Computed properties of InAl5NSb5 (P3m1)

InAl5NSb5 was built from InGa5PSb5 (P3m1; itself made from GaSb by substitution) by replacing Ga by Al, then replacing P by N.

VASP relaxed the cell in r2SCAN, with PBE PAW potentials (N, Al, In_d, Sb), a 520 eV cutoff, Gaussian smearing of 0.1 eV. A copy was also relaxed with PBEsol (Quantum ESPRESSO) and the machine-learned potential MACE-MPA-0.

Computing times, on virtual CPUs of a shared AMD EPYC server
Method | k-points | One run
r2SCAN (VASP) | 9×9×2 | not given
PBEsol (Quantum ESPRESSO) | 9×9×2 | 3.7 min on 8 CPUs
TPSS (VASP) | 9×9×2 | not given
HSE06 (VASP) | 8×8×2 | not given
MACE-MPA-0 | n/a | under 1 s on 1 CPU
One run is the wall time to compute the 12-atom cell from scratch, at fixed geometry with those k-points, plus any analysis of its bands, orbitals and charges, which differs between methods. HSE06 (VASP) takes its exact exchange from every second k-point along each axis.

A machine-learned potential finds that this structure, once disturbed, distorts and gains at least 173 meV per atom. The density of states is a broadened average over interpolated bands, and can be 20% or more from the value at the Fermi level itself.

Trigonal, P3m1 (No. 156), with a = 4.249 Å, c = 20.806 Å
N 1a (0, 0, 0.3809)
Al 1b (1/3, 2/3, 0.1890), 1c (2/3, 1/3, 0.3619), 1a (0, 0, 0.4700), 1b (1/3, 2/3, 0.6474), 1c (2/3, 1/3, 0.8218)
In 1a (0, 0, 0.0024)
Sb 1b (1/3, 2/3, 0.0611), 1c (2/3, 1/3, 0.2339), 1b (1/3, 2/3, 0.5200), 1c (2/3, 1/3, 0.6939), 1a (0, 0, 0.8678)

Method | Formation energy (eV/atom) | Volume per atom (Å³) | Density of states within 0.4 eV of E_F (states/eV per atom)
r2SCAN | −0.097 | 27.11 | 0.10
PBEsol | 0.010 | 26.64 | 0.13
MACE-MPA-0 | −0.038 | 27.58 | n/a

It has no band gap in r2SCAN, and the states at the Fermi level are mainly Sb p. It has none in HSE06 either.

At 0 K, MACE-MPA-0 finds it unstable, with imaginary vibration at the zone centre (down to 178i cm⁻¹).